Relaxed structures: WS2

Sheets with different numbers of (0001) layers were taken from layered WS2, stacked as in the bulk. Each sheet stands free in vacuum, and its atoms and in-plane lattice relaxed.

WS2 (R3m), relaxed in optB88-vdW (SIESTA):
{"group": "R3m", "cell": {"a": 3.207, "c": 18.653}, "sites": [["S", "3a", 0, 0, 0.2491], ["S", "3a", 0, 0, 0.4189], ["W", "3a", 0, 0, 0.0007]]}

A sheet of WS2 (R3m), 1 layer, relaxed in r2SCAN+D3(BJ) (VASP):
3
Lattice="3.1719 0 0 -1.586 2.747 0 0 0 16.1453" pbc="T T F"
S 1.586 0.916 6.51
W 0 0 8.072
S 1.586 0.916 9.634

A sheet of WS2 (R3m), 1 layer, relaxed in optB88-vdW (SIESTA):
3
Lattice="3.2013 0 0 -1.6007 2.7724 0 0 0 16.1453" pbc="T T F"
S 1.601 0.924 6.485
W 0 0 8.072
S 1.601 0.924 9.66

A sheet of WS2 (R3m), 2 layers, relaxed in r2SCAN+D3(BJ) (VASP):
6
Lattice="3.1712 0 0 -1.5856 2.7463 0 0 0 22.1797" pbc="T T F"
S 1.586 0.915 6.417
W 0 0 7.979
S 1.586 0.915 9.54
S 0 0 12.64
W 0 1.831 14.2
S 0 0 15.763

A sheet of WS2 (R3m), 2 layers, relaxed in optB88-vdW (SIESTA):
6
Lattice="3.2042 0 0 -1.6021 2.7749 0 0 0 22.1797" pbc="T T F"
S 1.602 0.925 6.396
W 0 0 7.982
S 1.602 0.925 9.567
S 0 0 12.612
W 0 1.85 14.197
S 0 0 15.783

A sheet of WS2 (R3m), 3 layers, relaxed in r2SCAN+D3(BJ) (VASP):
9
Lattice="3.1709 0 0 -1.5854 2.7461 0 0 0 28.2142" pbc="T T F"
S 1.585 0.915 6.334
W 0 0 7.896
S 1.585 0.915 9.457
S 0 0 12.547
W 0 1.831 14.107
S 0 0 15.667
S 0 1.831 18.757
W 1.585 0.915 20.317
S 0 1.831 21.88

A sheet of WS2 (R3m), 3 layers, relaxed in optB88-vdW (SIESTA):
9
Lattice="3.2051 0 0 -1.6026 2.7757 0 0 0 28.2142" pbc="T T F"
S 1.603 0.925 6.317
W 0 0 7.902
S 1.603 0.925 9.487
S 0 0 12.522
W 0 1.85 14.107
S 0 0 15.692
S 0 1.85 18.727
W 1.603 0.925 20.311
S 0 1.85 21.897
